Crystal record: Pb2CoPO6 (Fm-3m)

Pb2CoPO6 was modelled from Sr2CoBiO6 (I4/m) by replacing Bi by P, then replacing Sr by Pb.

The geometry is from PBEsol (our DFT code, 420 eV cutoff) under symmetry constraints. Values from the machine-learned potential MACE-MPA-0 follow a separate relaxation.

Computing times, on virtual CPUs of a shared AMD EPYC server
Method | k-points | One run
PBEsol (our DFT code) | 8×8×8 | 26 s on 1 CPU
r2SCAN (our DFT code) | 8×8×8 | 34 s on 1 CPU
MS-B86bl (VASP) | 8×8×8 | not given
MACE-MPA-0 | n/a | under 1 s on 1 CPU
PBEsol+DMFT (w2dynamics) | 14×14×14 | not given
One run is the wall time to compute the 10-atom cell from scratch, at fixed geometry with those k-points, plus any analysis of its bands, orbitals and charges, which differs between methods. DMFT's k-points and times are for primitive cells, which can have fewer atoms, and one run covers its bands and all the iterations of its loop.

A machine-learned potential finds that this structure, once disturbed, distorts and gains at least 5 meV per atom. PBEsol often misses the gap of magnetic compounds like this one. The formation energy's elemental references include orthorhombic P. Bulk Pb2CoPO6 was computed with parallel spins. At its relaxed geometry under PBEsol, the lower of two antiparallel starts ends within 15 meV per magnetic atom, so the true order is left open. A review of the runs doubts the band gap from r2SCAN (our DFT code), as the run may have ended in a false, metastable or unconverged electronic or spin state.

Formation energy (eV/atom): PBEsol gives −1.272
Spin moment per atom (μB): PBEsol gives 0.40
Volume per atom (Å³): PBEsol gives 10.82, MACE-MPA-0 gives 11.46
Bulk modulus (GPa): PBEsol gives 175, MACE-MPA-0 gives 142

It has no band gap in PBEsol, and the states at the Fermi level are mainly Co d and O p. The hybrid HSE06 in our DFT code has no result, as its electronic state failed the program's own checks. The hybrid HSE06 in the program VASP has no result, as it failed a test of convergence. Dynamical mean-field theory (PBEsol+DMFT in w2dynamics; U = 8.1 eV and J = 0.88 eV on Co d; a static U of 8 eV on O p and 2 eV on P p) describes the paramagnet at 600 K. Such results depend on U and J, and a gap is typically 0.6 eV off. The paramagnet is an insulator, whose states are 4% Co d just below the gap and 93% just above. It has a gap of about 3.5 eV and unscreened d moments of up to 3.8 μB.

At 0 K, PBEsol finds no imaginary vibration at the zone centre, though r2SCAN in our DFT code finds it unstable, with imaginary vibration at the zone centre (down to 793i cm⁻¹).

The crystal is cubic (Fm-3m). Its primitive cell in JSON:
{"lattice_angstrom": [[-2.6744, 2.6744, 3.7822], [2.6744, -2.6744, 3.7822], [2.6744, 2.6744, -3.7822]], "species": ["O", "O", "O", "O", "O", "O", "Co", "Pb", "Pb", "P"], "fractional": [[0.7705, 0.7705, 0.0], [0.2295, 0.2295, 0.0], [0.2295, 0.7705, 0.0], [0.7705, 0.2295, 0.0], [0.2295, 0.2295, 0.4589], [0.7705, 0.7705, 0.5411], [0.5, 0.5, 0.0], [0.25, 0.75, 0.5], [0.75, 0.25, 0.5], [0.0, 0.0, 0.0]]}